Relaxed structures: CaAuAs

One point defect at a time was put into CaAuAs: Ca vacancy; As vacancy (next to 3 Au and 6 Ca); Au vacancy. The perfect cell has 27 atoms. Its lattice was held, and the atoms relaxed.

A neutral Ca vacancy in CaAuAs (P31m), 27-atom cell, relaxed in r2SCAN (VASP):
26
Lattice="-3.5936 -6.2243 4.247 7.1872 0 4.247 -3.5936 6.2243 4.247" pbc="T T T"
Au -1.881 0 2.298
Ca -1.462 -2.527 4.24
As 0.198 0 4.16
Ca -1.462 2.527 4.24
Au -2.645 -4.612 6.316
Au 0.904 -1.576 6.343
Au 0.904 1.576 6.343
Au -2.645 4.612 6.316
As 0.007 -4.137 6.354
As -3.583 -2.079 6.36
As 3.569 -2.034 6.386
Au -1.799 0 6.388
As 3.569 2.034 6.386
As -3.583 2.079 6.36
As 0.007 4.137 6.354
As -7.141 0 8.45
Ca 2.061 -3.746 8.496
Ca -1.461 -2.665 8.495
Ca -4.198 0 8.475
Ca 2.918 0 8.521
Ca -1.461 2.665 8.495
Ca 2.061 3.746 8.496
As -0.037 0 8.57
Au -1.981 0 10.593
Au 0.911 -1.701 10.654
Au 0.911 1.701 10.654

A neutral Ca vacancy in CaAuAs (P31m), 27-atom cell, relaxed in PBEsol (VASP):
26
Lattice="-3.5434 -6.1373 4.2279 7.0867 0 4.2279 -3.5434 6.1373 4.2279" pbc="T T T"
Au -1.809 0 2.208
Ca -1.452 -2.506 4.222
As 0.201 0 4.2
Ca -1.452 2.506 4.222
Au -2.631 -4.571 6.302
As -0.002 -4.098 6.337
As -3.538 -2.047 6.334
Au 0.89 -1.556 6.343
Au -1.761 0 6.306
Au 0.89 1.556 6.343
As -3.538 2.047 6.334
As -0.002 4.098 6.337
Au -2.631 4.571 6.302
As 3.527 -2.006 6.351
As 3.527 2.006 6.351
As -7.064 0 8.431
Ca -4.13 0 8.439
Ca 2.029 -3.667 8.456
Ca -1.455 -2.634 8.46
As -0.033 0 8.503
Ca 2.904 0 8.471
Ca -1.455 2.634 8.46
Ca 2.029 3.667 8.456
Au 0.887 -1.628 10.595
Au -1.893 0 10.556
Au 0.887 1.628 10.595

A neutral As vacancy (next to 3 Au and 6 Ca) in CaAuAs (P31m), 27-atom cell, relaxed in r2SCAN (VASP):
{"group": "R3", "cell": {"a": 12.449, "c": 12.741}, "sites": [["As", "3a", 0, 0, 0.1619], ["As", "3a", 0, 0, 0.5051], ["As", "9b", 0.0002, 0.6678, 0.6668], ["As", "9b", 0.0003, 0.3317, 0.5004], ["Au", "9b", 0.1727, 0.7544, 0.1629], ["Au", "9b", 0.1747, 0.744, 0.5015], ["Au", "9b", 0.1772, 0.7567, 0.834], ["Ca", "9b", 0.0586, 0.1962, 0.6724], ["Ca", "9b", 0.0602, 0.1976, 0.9955], ["Ca", "9b", 0.0621, 0.1972, 0.3331]]}

A neutral As vacancy (next to 3 Au and 6 Ca) in CaAuAs (P31m), 27-atom cell, relaxed in PBEsol (VASP):
{"group": "R3", "cell": {"a": 12.275, "c": 12.684}, "sites": [["As", "3a", 0, 0, 0.4953], ["As", "3a", 0, 0, 0.8376], ["As", "9b", 0.0015, 0.6668, 0.6667], ["As", "9b", 0.002, 0.3351, 0.5002], ["Au", "9b", 0.17, 0.7477, 0.8349], ["Au", "9b", 0.1709, 0.7528, 0.4984], ["Au", "9b", 0.1741, 0.7545, 0.1662], ["Ca", "9b", 0.0568, 0.1951, 0.0062], ["Ca", "9b", 0.059, 0.1968, 0.3281], ["Ca", "9b", 0.0601, 0.1958, 0.6661]]}

A neutral Au vacancy in CaAuAs (P31m), 27-atom cell, relaxed in r2SCAN (VASP):
26
Lattice="-3.5936 -6.2243 4.247 7.1872 0 4.247 -3.5936 6.2243 4.247" pbc="T T T"
As -0.019 0 0.096
Ca -1.47 -2.544 4.236
Ca -1.47 2.544 4.236
As 0.045 0 4.296
Ca 3.007 0 4.33
Au 1.005 -1.65 6.336
Au -1.92 0 6.296
Au 1.005 1.65 6.336
Au -2.656 -4.612 6.374
As -0.011 -4.159 6.374
As -3.613 -2.079 6.363
As 3.614 -2.126 6.377
As -3.613 2.079 6.363
As 3.614 2.126 6.377
As -0.011 4.159 6.374
Au -2.656 4.612 6.374
As 0.003 0 8.392
Ca 2.967 0 8.418
Ca 2.114 -3.675 8.511
Ca -1.467 -2.535 8.487
Ca -4.255 0 8.484
Ca -1.467 2.535 8.487
Ca 2.114 3.675 8.511
Au -1.901 0 10.627
Au 0.858 -1.556 10.66
Au 0.858 1.556 10.66

A neutral Au vacancy in CaAuAs (P31m), 27-atom cell, relaxed in PBEsol (VASP):
26
Lattice="-3.5434 -6.1373 4.2279 7.0867 0 4.2279 -3.5434 6.1373 4.2279" pbc="T T T"
As -0.037 0 0.102
Ca -1.458 -2.525 4.215
As 0.025 0 4.215
Ca -1.458 2.525 4.215
Ca 2.978 0 4.302
Au -2.623 -4.562 6.35
As -0.006 -4.095 6.344
As 3.558 -2.087 6.346
As -3.557 -2.045 6.334
Au 0.957 -1.583 6.3
Au -1.839 0 6.298
Au 0.957 1.583 6.3
As -3.557 2.045 6.334
As 3.558 2.087 6.346
As -0.006 4.095 6.344
Au -2.623 4.562 6.35
As 0.009 0 8.392
Ca 2.953 0 8.385
Ca 2.074 -3.6 8.468
Ca -1.455 -2.516 8.453
Ca -4.183 0 8.45
Ca -1.455 2.516 8.453
Ca 2.074 3.6 8.468
Au 0.852 -1.523 10.615
Au -1.843 0 10.577
Au 0.852 1.523 10.615
